Relaxed structures: TaCo4Ga3

In TaCo4Ga3, every Ta atom was replaced by V, Nb, Mo or Hf. Each began in the structure of TaCo4Ga3, and the atoms and the lattice relaxed within its symmetry.

TaCo4Ga3 (I4/mmm), spin-polarized, relaxed in PBEsol (VASP):
{"group": "I4/mmm", "cell": {"a": 4.087, "c": 11.599}, "sites": [["Co", "8g", 0, 0.5, 0.128], ["Ga", "2b", 0, 0, 0.5], ["Ga", "4e", 0, 0, 0.2504], ["Ta", "2a", 0, 0, 0]]}
